Relaxed structures: PrSCl

Superlattices of PrSCl and LaSCl were built with (001) interfaces. Each has n planes of Pr and then n of La, and n was varied. Each stands free: its atoms and lattice relaxed, so the two kinds of layer share one in-plane lattice. The two pure crystals are given unstrained, in the same structure.

LaSCl (P4/nmm), relaxed in PBEsol (VASP):
{"group": "P4/nmm", "origin": 2, "cell": {"a": 4.25, "c": 7.578}, "sites": [["Cl", "2a", 0.25, 0.75, 0], ["La", "2c", 0.25, 0.25, 0.7312], ["S", "2c", 0.25, 0.25, 0.3575]]}

LaSCl (P4/nmm), relaxed in r2SCAN (VASP):
{"group": "P4/nmm", "origin": 2, "cell": {"a": 4.319, "c": 7.675}, "sites": [["Cl", "2a", 0.25, 0.75, 0], ["La", "2c", 0.25, 0.25, 0.731], ["S", "2c", 0.25, 0.25, 0.3595]]}
